Computed properties of RhCu5Al6 (Cmmm)

The starting structure is a calculated one from the Alexandria database (agm006092129).

Structure relaxed by r2SCAN in our DFT code. Also run on that structure: the hybrid HISS (our DFT code). Relaxed separately: PBEsol (our DFT code) and the machine-learned potential PET-OMat-S.

Computing times, on virtual CPUs of a shared AMD EPYC server
Method | k-points | One run
r2SCAN (our DFT code) | 8×8×5 | 77 s on 1 CPU
r2SCAN (VASP) | 8×8×5 | not given
PBEsol (our DFT code) | 8×8×5 | 41 s on 1 CPU
r2SCAN+D3(BJ)-ATM+SOC (our DFT code) | 8×8×5 | 1.8 min on 2 CPUs
HSE06 (our DFT code) | 8×8×5 | 83 s on 8 CPUs
HISS (our DFT code) | 8×8×5 | 77 s on 8 CPUs
PET-OMat-S | n/a | under 1 s on 1 CPU
One run is the wall time to compute the 12-atom cell from scratch, at fixed geometry with those k-points, plus any analysis of its bands, orbitals and charges, which differs between methods.

HISS tends to make a metal's bands too wide and its moments too large, so a GGA is often nearer to measurement. HISS is a doubly range-separated hybrid on PBE, with exact exchange only at middle range. The density of states is a broadened average over interpolated bands, and can be 20% or more from the value at the Fermi level itself.

data_RhCu5Al6
_symmetry_space_group_name_H-M 'Cmmm'
_symmetry_Int_Tables_number 65
_cell_length_a 4.192
_cell_length_b 12.586
_cell_length_c 5.891
_cell_angle_alpha 90
_cell_angle_beta 90
_cell_angle_gamma 90
loop_
_atom_site_label
_atom_site_fract_x
_atom_site_fract_y
_atom_site_fract_z
Al1 0 0.5 0.2544
Al2 0 0.1671 0.2477
Cu1 0 0 0.5
Cu2 0 0.3361 0
Cu3 0 0.3299 0.5
Rh1 0 0 0

At 0 K, PBEsol finds no imaginary vibration at the zone centre.

Property | r2SCAN | PBEsol | PET-OMat-S | HISS
Formation energy (eV/atom) | −0.395 | −0.370 | −0.354 | n/a
Volume per atom (Å³) | 12.95 | 12.91 | 13.29 | n/a
Bulk modulus (GPa) | n/a | 146 | 129 | n/a
Density of states within 0.4 eV of E_F (states/eV per atom) | 0.17 | 0.19 | n/a | 0.13
Highest phonon at Γ (cm⁻¹) | n/a | 366 | 350 | n/a

It has no band gap in r2SCAN. It has none in HSE06 or HISS either.